Relaxed structures: TaVO5

Biaxial strain was applied to TaVO5 in the (100) plane. Positive strain is tensile. Indices refer to the conventional cell of the ordered crystal (P21/m). The atoms and the rest of the lattice relaxed, so that the only stress is the imposed one.

TaVO5 (P21/m), -2% biaxial strain in the (100) plane, relaxed in PBE (VASP):
{"group": "P2_1/m", "cell": {"a": 4.059, "b": 3.671, "c": 12.244, "beta": 90.41}, "sites": [["O", "2e", 0.0007, 0.25, 0.5662], ["O", "2e", 0.0096, 0.25, 0.2328], ["O", "2e", 0.0124, 0.75, 0.0658], ["O", "2e", 0.481, 0.75, 0.6131], ["O", "2e", 0.4971, 0.75, 0.9058], ["Ta", "2e", 0.0706, 0.25, 0.3865], ["V", "2e", 0.109, 0.25, 0.0923]]}

TaVO5 (P21/m), -1% biaxial strain in the (100) plane, relaxed in PBE (VASP):
{"group": "P2_1/m", "cell": {"a": 4.008, "b": 3.708, "c": 12.369, "beta": 90.25}, "sites": [["O", "2e", 0.0003, 0.25, 0.5662], ["O", "2e", 0.008, 0.25, 0.2331], ["O", "2e", 0.0107, 0.75, 0.0653], ["O", "2e", 0.4857, 0.75, 0.6129], ["O", "2e", 0.4987, 0.75, 0.9062], ["Ta", "2e", 0.0562, 0.25, 0.3863], ["V", "2e", 0.1017, 0.25, 0.0926]]}

TaVO5 (P21/m), +1% biaxial strain in the (100) plane, relaxed in PBE (VASP):
{"group": "P2_1/m", "cell": {"a": 3.939, "b": 3.783, "c": 12.619, "beta": 90.01}, "sites": [["O", "2e", 0.0001, 0.75, 0.4334], ["O", "2e", 0.0056, 0.25, 0.2341], ["O", "2e", 0.0081, 0.75, 0.0641], ["O", "2e", 0.4933, 0.75, 0.6121], ["O", "2e", 0.4973, 0.25, 0.0938], ["Ta", "2e", 0.0304, 0.25, 0.3864], ["V", "2e", 0.0896, 0.25, 0.0935]]}

TaVO5 (P21/m), +2% biaxial strain in the (100) plane, relaxed in PBE (VASP):
{"group": "P2_1/m", "cell": {"a": 3.916, "b": 3.821, "c": 12.744, "beta": 90.1}, "sites": [["O", "2e", 0.0003, 0.25, 0.5671], ["O", "2e", 0.0045, 0.75, 0.7654], ["O", "2e", 0.007, 0.25, 0.9367], ["O", "2e", 0.4953, 0.75, 0.9059], ["O", "2e", 0.4962, 0.25, 0.3886], ["Ta", "2e", 0.0177, 0.75, 0.6135], ["V", "2e", 0.0847, 0.75, 0.906]]}

TaVO5 (P21/m), +2% biaxial strain in the (100) plane, other dimensions held, relaxed in PBE (VASP):
{"group": "P2_1/m", "cell": {"a": 3.969, "b": 3.821, "c": 12.744, "beta": 90.12}, "sites": [["O", "2e", 0.0003, 0.75, 0.4329], ["O", "2e", 0.0057, 0.25, 0.2348], ["O", "2e", 0.0081, 0.75, 0.063], ["O", "2e", 0.4916, 0.25, 0.0946], ["O", "2e", 0.4952, 0.75, 0.6116], ["Ta", "2e", 0.0348, 0.25, 0.3867], ["V", "2e", 0.0871, 0.25, 0.0942]]}
